Relaxed structures: SnGeTe2

Biaxial strain was applied to SnGeTe2 in the (100) plane. Positive strain is tensile. Indices refer to the conventional cell of the ordered crystal (P2/m). On the cubic axes of the simpler crystal in which Ge and Sn aren't told apart, (100) is of the type {110}. The atoms and the rest of the lattice relaxed, so that the only stress is the imposed one.

SnGeTe2 (P4/mmm), -1% biaxial strain in the (100) plane, relaxed in PBEsol (VASP):
{"group": "Pmmm", "cell": {"a": 4.273, "b": 4.356, "c": 6.061}, "sites": [["Ge", "1b", 0.5, 0, 0], ["Sn", "1g", 0, 0.5, 0.5], ["Te", "1d", 0.5, 0, 0.5], ["Te", "1e", 0, 0.5, 0]]}

SnGeTe2 (P4/mmm), +1% biaxial strain in the (100) plane, relaxed in PBEsol (VASP):
{"group": "Pmmm", "cell": {"a": 4.294, "b": 4.36, "c": 6.184}, "sites": [["Ge", "1h", 0.5, 0.5, 0.5], ["Sn", "1a", 0, 0, 0], ["Te", "1c", 0, 0, 0.5], ["Te", "1f", 0.5, 0.5, 0]]}

SnGeTe2 (P4/mmm), +2% biaxial strain in the (100) plane, relaxed in PBEsol (VASP):
{"group": "P2/m", "cell": {"a": 4.27, "b": 4.403, "c": 6.245, "beta": 90.01}, "sites": [["Ge", "1h", 0.5, 0.5, 0.5], ["Sn", "1a", 0, 0, 0], ["Te", "1c", 0, 0, 0.5], ["Te", "1e", 0.5, 0.5, 0]]}

SnGeTe2 (P4/mmm), +2% biaxial strain in the (100) plane, other dimensions held, relaxed in PBEsol (VASP):
{"group": "Pmmm", "cell": {"a": 4.319, "b": 4.403, "c": 6.245}, "sites": [["Ge", "1h", 0.5, 0.5, 0.5], ["Sn", "1a", 0, 0, 0], ["Te", "1c", 0, 0, 0.5], ["Te", "1f", 0.5, 0.5, 0]]}
